Relaxed structures: Ba4Ti2PtO10

In Ba4Ti2PtO10, one Ti atom in 4 was replaced by V or Nb. All runs used one cell of 34 atoms, in which the atoms and the lattice relaxed.

Ba4Ti2PtO10 (Cmce), relaxed in PBE:
{"group": "Cmce", "cell": {"a": 5.824, "b": 13.466, "c": 13.281}, "sites": [["Ba", "8f", 0, 0.0292, 0.642], ["Ba", "8f", 0, 0.2336, 0.8967], ["O", "8e", 0.25, 0.1235, 0.25], ["O", "8f", 0, 0.0373, 0.8495], ["O", "8f", 0, 0.2293, 0.6487], ["O", "16g", 0.2249, 0.1097, 0.0395], ["Pt", "4a", 0, 0, 0], ["Ti", "8f", 0, 0.138, 0.1559]]}

V substituting for Ti in Ba4Ti2PtO10 (Cmce), 1 in 4, spin-polarized, relaxed in PBE:
34
Lattice="-5.8207 0 0 -2.9104 6.7128 -0.0128 0 0.0252 -13.2726" pbc="T T T"
Pt -2.91 6.734 -13.279
O -7.428 5.264 -12.724
O -4.213 5.264 -12.724
Ba -5.821 3.168 -11.904
Ba -2.91 0.37 -11.378
O -5.821 0.496 -11.265
O -2.91 3.139 -11.336
V -2.91 4.847 -11.236
O -7.292 5.054 -9.967
O -4.349 5.054 -9.967
Ti -5.821 4.871 -8.746
O -2.91 0.506 -8.645
O -5.821 3.079 -8.646
Ba -5.821 0.381 -8.541
Ba -2.91 3.172 -8.017
O -7.128 5.251 -7.163
O -4.514 5.251 -7.163
Pt -2.91 0.016 -6.638
O -4.219 1.501 -6.112
O -1.602 1.501 -6.112
Ba -5.821 3.592 -5.293
Ba -2.91 6.338 -4.781
O -5.821 6.236 -4.651
Ti -2.91 1.87 -4.574
O -2.91 3.658 -4.645
O -4.363 1.674 -3.308
O -1.457 1.674 -3.308
Ti -5.821 1.858 -2.064
O -2.91 6.219 -2.012
O -5.821 3.646 -1.944
Ba -5.821 6.339 -1.911
Ba -2.91 3.586 -1.408
O -4.509 1.474 -0.511
O -1.312 1.474 -0.511

Nb substituting for Ti in Ba4Ti2PtO10 (Cmce), 1 in 4, spin-polarized, relaxed in PBE:
34
Lattice="-5.845 0 0 -2.9225 6.6945 -0.0081 0 0.0157 -13.5775" pbc="T T T"
O -7.422 5.241 -13.011
O -4.268 5.241 -13.011
Ba -5.845 3.061 -12.298
Ba -2.922 0.415 -11.589
O -2.922 3.094 -11.604
Nb -2.922 4.98 -11.447
O -5.845 0.441 -11.245
O -7.279 5.003 -10.157
O -4.411 5.003 -10.157
O -2.922 0.496 -8.791
Ti -5.845 4.846 -8.832
O -5.845 3.08 -8.671
Ba -5.845 0.44 -8.586
Ba -2.922 3.138 -8.061
O -7.16 5.23 -7.33
O -4.53 5.23 -7.33
Pt -2.922 0.008 -6.784
O -4.235 1.47 -6.25
O -1.61 1.47 -6.25
Ba -5.845 3.571 -5.378
O -2.922 3.635 -4.886
Ba -2.922 6.311 -4.883
O -5.845 6.223 -4.789
Ti -2.922 1.855 -4.68
O -4.373 1.716 -3.431
O -1.472 1.716 -3.431
O -2.922 6.159 -2.308
Ti -5.845 1.83 -2.157
O -5.845 3.624 -2.012
Ba -5.845 6.328 -1.986
Ba -2.922 3.612 -1.504
O -4.535 1.459 -0.625
O -1.31 1.459 -0.625
Pt -2.922 6.683 -0.064
